Relaxed structures: Ir3Co3Al2

In Ir3Co3Al2, every Ir atom was replaced by Ni, Ru or Rh. Each began in the structure of Ir3Co3Al2, and the atoms and the lattice relaxed within its symmetry.

Ni3Co3Al2 (P-6m2), held on the lattice of Ir3Co3Al2, spin-polarized, relaxed in PBEsol (GPAW):
{"group": "P-6m2", "cell": {"a": 5.337, "c": 4.107}, "sites": [["Al", "1d", "1/3", "2/3", 0.5], ["Al", "1e", "2/3", "1/3", 0], ["Co", "3j", 0.1645, 0.3291, 0], ["Ni", "3k", 0.3239, 0.1619, 0.5]]}
